Relaxed structures: PbSn3Te4

One point defect at a time was put into PbSn3Te4: Te-on-Sn antisite (site 1 of 2); Te-on-Sn antisite (site 2 of 2). The perfect cell has 32 atoms. Its lattice was held, and the atoms relaxed.

PbSn3Te4 (Cmmm), relaxed in r2SCAN (our DFT code):
{"group": "Cmmm", "cell": {"a": 9.077, "b": 12.827, "c": 4.533}, "sites": [["Pb", "2a", 0, 0, 0], ["Sn", "2b", 0, 0.5, 0], ["Sn", "4f", 0.25, 0.25, 0.5], ["Te", "4h", 0.2446, 0.5, 0.5], ["Te", "4i", 0, 0.2526, 0]]}

PbSn3Te4 (Cmmm), relaxed in LDA (CP2K):
{"group": "Cmmm", "cell": {"a": 8.889, "b": 12.554, "c": 4.431}, "sites": [["Pb", "2a", 0, 0, 0], ["Sn", "2b", 0, 0.5, 0], ["Sn", "4f", 0.25, 0.25, 0.5], ["Te", "4h", 0.246, 0.5, 0.5], ["Te", "4i", 0, 0.2519, 0]]}

A neutral Te-on-Sn antisite (site 1 of 2) in PbSn3Te4 (Cmmm), 32-atom cell, relaxed in r2SCAN (our DFT code):
{"group": "C2/m", "cell": {"a": 20.276, "b": 12.827, "c": 9.077, "beta": 116.59}, "sites": [["Pb", "2a", 0, 0, 0], ["Pb", "2d", 0, 0.5, 0.5], ["Pb", "4i", 0.2476, 0, 0.251], ["Sn", "2c", 0, 0, 0.5], ["Sn", "4i", 0.2497, 0, 0.756], ["Sn", "8j", 0.1246, 0.2482, 0.3761], ["Sn", "8j", 0.1264, 0.253, 0.8737], ["Te", "2b", 0, 0.5, 0], ["Te", "4g", 0, 0.254, 0], ["Te", "4h", 0, 0.2477, 0.5], ["Te", "4i", 0.1202, 0.5, 0.3533], ["Te", "4i", 0.1223, 0, 0.3848], ["Te", "4i", 0.1253, 0, 0.8733], ["Te", "4i", 0.1353, 0.5, 0.8685], ["Te", "8j", 0.2497, 0.253, 0.2508]]}

A neutral Te-on-Sn antisite (site 1 of 2) in PbSn3Te4 (Cmmm), 32-atom cell, relaxed in PBEsol (our DFT code):
{"group": "C2/m", "cell": {"a": 19.989, "b": 12.655, "c": 8.96, "beta": 116.63}, "sites": [["Pb", "2a", 0, 0, 0], ["Pb", "2d", 0, 0.5, 0.5], ["Pb", "4i", 0.2491, 0.5, 0.7454], ["Sn", "2b", 0, 0.5, 0], ["Sn", "4i", 0.2498, 0.5, 0.2453], ["Sn", "8j", 0.1248, 0.2518, 0.3736], ["Sn", "8j", 0.1261, 0.2482, 0.878], ["Te", "2c", 0, 0, 0.5], ["Te", "4g", 0, 0.2526, 0], ["Te", "4h", 0, 0.2476, 0.5], ["Te", "4i", 0.1212, 0, 0.3858], ["Te", "4i", 0.1235, 0.5, 0.3619], ["Te", "4i", 0.1258, 0.5, 0.8787], ["Te", "4i", 0.1323, 0, 0.8932], ["Te", "8j", 0.25, 0.2528, 0.2509]]}

A neutral Te-on-Sn antisite (site 1 of 2) in PbSn3Te4 (Cmmm), 32-atom cell, relaxed in LDA (CP2K):
{"group": "C2/m", "cell": {"a": 19.828, "b": 12.554, "c": 8.889, "beta": 116.63}, "sites": [["Pb", "2a", 0, 0, 0], ["Pb", "2d", 0, 0.5, 0.5], ["Pb", "4i", 0.2491, 0, 0.2511], ["Sn", "2b", 0, 0.5, 0], ["Sn", "4i", 0.2493, 0.5, 0.2474], ["Sn", "8j", 0.1252, 0.2512, 0.3737], ["Sn", "8j", 0.1257, 0.2495, 0.8775], ["Te", "2c", 0, 0, 0.5], ["Te", "4g", 0, 0.2517, 0], ["Te", "4h", 0, 0.2502, 0.5], ["Te", "4i", 0.124, 0.5, 0.3662], ["Te", "4i", 0.1252, 0.5, 0.8785], ["Te", "4i", 0.1256, 0, 0.3806], ["Te", "4i", 0.1306, 0, 0.8877], ["Te", "8j", 0.2499, 0.2522, 0.2503]]}

A neutral Te-on-Sn antisite (site 2 of 2) in PbSn3Te4 (Cmmm), 32-atom cell, relaxed in r2SCAN (our DFT code):
{"group": "C2/m", "cell": {"a": 15.714, "b": 18.131, "c": 9.077, "beta": 125.29}, "sites": [["Pb", "8j", 0.2499, 0.125, 0.9993], ["Sn", "2b", 0, 0.5, 0], ["Sn", "2c", 0, 0, 0.5], ["Sn", "2d", 0, 0.5, 0.5], ["Sn", "4g", 0, 0.2518, 0], ["Sn", "4h", 0, 0.2455, 0.5], ["Sn", "8j", 0.2488, 0.3744, 0.4975], ["Te", "2a", 0, 0, 0], ["Te", "4i", 0.2456, 0.5, 0.7404], ["Te", "4i", 0.2495, 0, 0.7444], ["Te", "8j", 0.0025, 0.3754, 0.2506], ["Te", "8j", 0.0025, 0.1295, 0.2602], ["Te", "8j", 0.2497, 0.2501, 0.2552]]}

A neutral Te-on-Sn antisite (site 2 of 2) in PbSn3Te4 (Cmmm), 32-atom cell, relaxed in PBEsol (our DFT code):
{"group": "C2/m", "cell": {"a": 15.506, "b": 17.869, "c": 8.96, "beta": 125.3}, "sites": [["Pb", "8j", 0.25, 0.3748, 0.5007], ["Sn", "2a", 0, 0, 0], ["Sn", "2c", 0, 0, 0.5], ["Sn", "2d", 0, 0.5, 0.5], ["Sn", "4g", 0, 0.2491, 0], ["Sn", "4h", 0, 0.2528, 0.5], ["Sn", "8j", 0.2493, 0.1255, 0.0004], ["Te", "2b", 0, 0.5, 0], ["Te", "4i", 0.2473, 0, 0.7525], ["Te", "4i", 0.2496, 0.5, 0.7549], ["Te", "8j", 0.0024, 0.1249, 0.7536], ["Te", "8j", 0.0026, 0.3716, 0.7471], ["Te", "8j", 0.2498, 0.2499, 0.2443]]}

A neutral Te-on-Sn antisite (site 2 of 2) in PbSn3Te4 (Cmmm), 32-atom cell, relaxed in LDA (CP2K):
{"group": "C2/m", "cell": {"a": 15.382, "b": 17.724, "c": 8.889, "beta": 125.3}, "sites": [["Pb", "8j", 0.25, 0.1252, 0.9989], ["Sn", "2a", 0, 0, 0], ["Sn", "2b", 0, 0.5, 0], ["Sn", "2c", 0, 0, 0.5], ["Sn", "4g", 0, 0.2525, 0], ["Sn", "4h", 0, 0.2491, 0.5], ["Sn", "8j", 0.2493, 0.1254, 0.5005], ["Te", "2d", 0, 0.5, 0.5], ["Te", "4i", 0.2459, 0, 0.2496], ["Te", "4i", 0.2495, 0.5, 0.2534], ["Te", "8j", 0.0017, 0.1248, 0.2531], ["Te", "8j", 0.0018, 0.371, 0.2452], ["Te", "8j", 0.2497, 0.25, 0.7457]]}
